Relaxed structures: Sr4GaSi3

In Sr4GaSi3, every Ga atom was replaced by Zn or In. Each began in the structure of Sr4GaSi3, and the atoms and the lattice relaxed within its symmetry.

Sr4GaSi3 (Pmm2), relaxed in N12 (VASP):
{"group": "Pmm2", "cell": {"a": 4.051, "b": 4.652, "c": 11.411}, "sites": [["Ga", "1a", 0, 0, 0.6954], ["Si", "1b", 0, 0.5, 0.1978], ["Si", "1c", 0.5, 0, 0.5665], ["Si", "1d", 0.5, 0.5, 0.0763], ["Sr", "1a", 0, 0, 0.0016], ["Sr", "1b", 0, 0.5, 0.4916], ["Sr", "1c", 0.5, 0, 0.2735], ["Sr", "1d", 0.5, 0.5, 0.7771]]}

Sr4ZnSi3 (Pmm2), relaxed in PBEsol (VASP):
{"group": "Pmm2", "cell": {"a": 4.142, "b": 4.653, "c": 11.55}, "sites": [["Si", "1b", 0, 0.5, 0.1992], ["Si", "1c", 0.5, 0, 0.5685], ["Si", "1d", 0.5, 0.5, 0.0767], ["Sr", "1a", 0, 0, 0.001], ["Sr", "1b", 0, 0.5, 0.4922], ["Sr", "1c", 0.5, 0, 0.2772], ["Sr", "1d", 0.5, 0.5, 0.777], ["Zn", "1a", 0, 0, 0.688]]}

Sr4ZnSi3 (Pmm2), relaxed in N12 (VASP):
{"group": "Pmm2", "cell": {"a": 4.079, "b": 4.6, "c": 11.587}, "sites": [["Si", "1b", 0, 0.5, 0.1993], ["Si", "1c", 0.5, 0, 0.5653], ["Si", "1d", 0.5, 0.5, 0.0804], ["Sr", "1a", 0, 0, 0.004], ["Sr", "1b", 0, 0.5, 0.4914], ["Sr", "1c", 0.5, 0, 0.2765], ["Sr", "1d", 0.5, 0.5, 0.7764], ["Zn", "1a", 0, 0, 0.6864]]}

Sr4InSi3 (Pmm2), relaxed in PBEsol (VASP):
{"group": "Pmm2", "cell": {"a": 4.21, "b": 4.763, "c": 11.545}, "sites": [["In", "1a", 0, 0, 0.7007], ["Si", "1b", 0, 0.5, 0.1985], ["Si", "1c", 0.5, 0, 0.5577], ["Si", "1d", 0.5, 0.5, 0.0759], ["Sr", "1a", 0, 0, 0.006], ["Sr", "1b", 0, 0.5, 0.4881], ["Sr", "1c", 0.5, 0, 0.2723], ["Sr", "1d", 0.5, 0.5, 0.7806]]}

Sr4InSi3 (Pmm2), relaxed in N12 (VASP):
{"group": "Pmm2", "cell": {"a": 4.155, "b": 4.704, "c": 11.516}, "sites": [["In", "1a", 0, 0, 0.6984], ["Si", "1b", 0, 0.5, 0.1983], ["Si", "1c", 0.5, 0, 0.5552], ["Si", "1d", 0.5, 0.5, 0.0783], ["Sr", "1a", 0, 0, 0.0089], ["Sr", "1b", 0, 0.5, 0.4865], ["Sr", "1c", 0.5, 0, 0.2714], ["Sr", "1d", 0.5, 0.5, 0.7827]]}
